Hf6Mo3Tl2In (Cmmm)

Hf6Mo3Tl2In was derived from Hf2MoIn (P4/mmm) by replacing 66.7% of the In by Tl in an ordered pattern.

Structure relaxed by r2SCAN in our DFT code. Also run on that structure: all-electron LDA (VWN) (FLEUR). Relaxed separately: the hybrid HSE03 (our DFT code) and PBEsol (our DFT code).

Computing times, on virtual CPUs of a shared AMD EPYC server
Method | k-points | One run
r2SCAN (our DFT code) | 7×5×7 | 1.7 min on 2 CPUs
PBEsol (our DFT code) | 7×5×7 | 1.8 min on 1 CPU
LDA (VWN) (FLEUR) | 7×5×7 | not given
HSE03 (our DFT code) | 7×5×7 | 64 s on 16 CPUs
PBEsol+DMFT (w2dynamics) | 8×6×8 | not given
One run is the wall time to compute the 12-atom cell from scratch, at fixed geometry with those k-points, plus any analysis of its bands, orbitals and charges, which differs between methods. DMFT's k-points and times are for primitive cells, which can have fewer atoms, and one run covers its bands and all the iterations of its loop.

HSE03 tends to make a metal's bands too wide and its moments too large, so a GGA is often nearer to measurement. HSE03 is the screened hybrid HSE with about the range that was first printed for it, which is shorter than HSE06's. The density of states is a broadened average over interpolated bands, and can be 20% or more from the value at the Fermi level itself.

The crystal is orthorhombic (Cmmm). Its primitive cell in POSCAR format:
Hf6Mo3Tl2In
1.0
-3.4551 -3.4551 0
0 0 -6.7361
6.9144 -3.4594 0
Mo Tl In Hf
3 2 1 6
Direct
0.4999 0 0.9997
0.8335 0 0.667
0.1667 0 0.3333
0.5015 0.5 0.003
0.8318 0.5 0.6636
0.1667 0.5 0.3333
0 0.7769 0
0.3334 0.7769 0.6667
0.6667 0.7773 0.3333
0 0.2231 0
0.3334 0.2231 0.6667
0.6667 0.2227 0.3333

Property | Method and value
Formation energy (eV/atom) | r2SCAN gives −0.173, PBEsol gives −0.159
Volume per atom (Å³) | r2SCAN gives 20.12, HSE03 gives 20.23, PBEsol gives 19.63
Bulk modulus (GPa) | PBEsol gives 133
Density of states within 0.4 eV of E_F (states/eV per atom) | r2SCAN gives 0.51, HSE03 gives 0.43, PBEsol gives 0.58, LDA (VWN) gives 0.59
Shear modulus (GPa) | PBEsol gives 54
Debye temperature from elasticity (K) | PBEsol gives 250

It has no band gap in r2SCAN, and the states at the Fermi level are mainly Hf d and Mo d. It has none in HSE03 either. The machine-learned potential SevenNet-0 has no result, as it relaxes the crystal to another structure. Dynamical mean-field theory (PBEsol+DMFT in w2dynamics; U = 3.2 eV and J = 0.53 eV on Mo d) describes the paramagnet at 600 K. Such results depend on U and J. The paramagnet is a Fermi liquid. It has a mass enhancement of 1.0 and no large unscreened d moment.

At 0 K, r2SCAN finds no imaginary vibration at the zone centre.